Relaxed structures: Zr3TiO8

In Zr3TiO8, every Ti atom was replaced by Si, Ge or Hf. Each began in the structure of Zr3TiO8, and the atoms and the lattice relaxed within its symmetry.

Zr3TiO8 (P4/mmm), unstable to distortion according to a learned potential, relaxed in r2SCAN:
{"group": "P4/mmm", "cell": {"a": 3.551, "c": 10.051}, "sites": [["O", "4i", 0, 0.5, 0.1184], ["O", "4i", 0, 0.5, 0.3728], ["Ti", "1a", 0, 0, 0], ["Zr", "1b", 0, 0, 0.5], ["Zr", "2h", 0.5, 0.5, 0.2453]]}

Zr3TiO8 (P4/mmm), unstable to distortion according to a learned potential, relaxed in LDA:
{"group": "P4/mmm", "cell": {"a": 3.506, "c": 9.926}, "sites": [["O", "4i", 0, 0.5, 0.1181], ["O", "4i", 0, 0.5, 0.3727], ["Ti", "1a", 0, 0, 0], ["Zr", "1b", 0, 0, 0.5], ["Zr", "2h", 0.5, 0.5, 0.2452]]}

Zr3SiO8 (P4/mmm), unstable to distortion according to a learned potential, relaxed in r2SCAN:
{"group": "P4/mmm", "cell": {"a": 3.511, "c": 10.012}, "sites": [["O", "4i", 0, 0.5, 0.1137], ["O", "4i", 0, 0.5, 0.3717], ["Si", "1a", 0, 0, 0], ["Zr", "1b", 0, 0, 0.5], ["Zr", "2h", 0.5, 0.5, 0.2435]]}

Zr3SiO8 (P4/mmm), unstable to distortion according to a learned potential, relaxed in LDA:
{"group": "P4/mmm", "cell": {"a": 3.473, "c": 9.902}, "sites": [["O", "4i", 0, 0.5, 0.1139], ["O", "4i", 0, 0.5, 0.3719], ["Si", "1a", 0, 0, 0], ["Zr", "1b", 0, 0, 0.5], ["Zr", "2h", 0.5, 0.5, 0.2438]]}

Zr3GeO8 (P4/mmm), unstable to distortion according to a learned potential, relaxed in LDA:
{"group": "P4/mmm", "cell": {"a": 3.512, "c": 9.948}, "sites": [["Ge", "1a", 0, 0, 0], ["O", "4i", 0, 0.5, 0.1184], ["O", "4i", 0, 0.5, 0.3732], ["Zr", "1b", 0, 0, 0.5], ["Zr", "2h", 0.5, 0.5, 0.2464]]}

Zr3HfO8 (P4/mmm), unstable to distortion according to a learned potential, relaxed in r2SCAN:
{"group": "P4/mmm", "cell": {"a": 3.593, "c": 10.163}, "sites": [["Hf", "1a", 0, 0, 0], ["O", "4i", 0, 0.5, 0.124], ["O", "4i", 0, 0.5, 0.3747], ["Zr", "1b", 0, 0, 0.5], ["Zr", "2h", 0.5, 0.5, 0.2495]]}

Zr3HfO8 (P4/mmm), unstable to distortion according to a learned potential, relaxed in LDA:
{"group": "P4/mmm", "cell": {"a": 3.55, "c": 10.04}, "sites": [["Hf", "1a", 0, 0, 0], ["O", "4i", 0, 0.5, 0.1241], ["O", "4i", 0, 0.5, 0.3748], ["Zr", "1b", 0, 0, 0.5], ["Zr", "2h", 0.5, 0.5, 0.2496]]}

Zr3SiO8 (P4/mmm), held on the lattice of Zr3TiO8, relaxed in r2SCAN:
{"group": "P4/mmm", "cell": {"a": 3.551, "c": 10.05}, "sites": [["O", "4i", 0, 0.5, 0.1144], ["O", "4i", 0, 0.5, 0.3719], ["Si", "1a", 0, 0, 0], ["Zr", "1b", 0, 0, 0.5], ["Zr", "2h", 0.5, 0.5, 0.2438]]}

Zr3SiO8 (P4/mmm), held on the lattice of Zr3TiO8, relaxed in LDA:
{"group": "P4/mmm", "cell": {"a": 3.506, "c": 9.926}, "sites": [["O", "4i", 0, 0.5, 0.1145], ["O", "4i", 0, 0.5, 0.372], ["Si", "1a", 0, 0, 0], ["Zr", "1b", 0, 0, 0.5], ["Zr", "2h", 0.5, 0.5, 0.2441]]}
